Trigonal SrMg2H6 from first principles

The starting structure is a calculated one from the Alexandria database (agm005712204).

VASP relaxed the cell in HSE06, with PBE PAW potentials (H, Mg, Sr_sv), a 520 eV cutoff, Gaussian smearing of 0.02 eV, 25% exact exchange screened at 0.2 1/Å, Pulay mixing, and energies, forces and stresses corrected to twice the k-points along each axis by r2SCAN's change. A copy was also relaxed with r2SCAN (VASP) and the machine-learned potential PET-OMat-S+D3(BJ).

Computing times, on virtual CPUs of a shared Intel Xeon server
Method | k-points | One run
HSE06 (VASP) | 3×3×3 | 75 s on 1 CPU
r2SCAN (VASP) | 6×6×5 | 87 s on 1 CPU
LAK (VASP) | 6×6×5 | 1.8 min on 1 CPU
TASK (VASP) | 6×6×5 | 56 s on 1 CPU
PET-OMat-S+D3(BJ) | n/a | under 1 s on 1 CPU
One run is the wall time to compute the 9-atom cell from scratch, at fixed geometry with those k-points, plus any analysis of its bands, orbitals and charges, which differs between methods. Semilocal runs correct the energies, forces and stresses of HSE06 (VASP) for a coarse k-mesh, and a single run's time leaves them out.

The HSE06 k-mesh is coarse, which can put its gap about 0.05 eV off.

The crystal is trigonal (P-31m). Its primitive cell in extended XYZ format, in Å:
9
Lattice="5.1323 0 0 -2.5661 4.4447 0 0 0 5.1329" pbc="T T T"
H 1.918 0 1.487
H 3.215 0 3.646
H -0.959 1.661 1.487
H -1.607 2.784 3.646
H 1.607 2.784 1.487
H 0.959 1.661 3.646
Mg 0 2.963 2.566
Mg 2.566 1.482 2.566
Sr 0 0 0

Property | Method and value
Band gap (eV) | HSE06 gives 3.99, r2SCAN gives 3.38
Formation energy (eV/atom) | HSE06 gives −0.343, r2SCAN gives −0.392, PET-OMat-S+D3(BJ) gives −0.356
Volume per atom (Å³) | HSE06 gives 13.01, r2SCAN gives 12.94, PET-OMat-S+D3(BJ) gives 12.65
Bulk modulus (GPa) | PET-OMat-S+D3(BJ) gives 38
Harmonic-mean electron mass (m_e) | r2SCAN gives 0.513

In HSE06 the gap is nearly direct; the conduction edge is mainly Sr d.

At 0 K, PBEsol in the program VASP finds no imaginary vibration at the zone centre, though PET-OMat-S+D3(BJ) finds it unstable, with imaginary vibration in a supercell of 72 atoms (down to 56i cm⁻¹).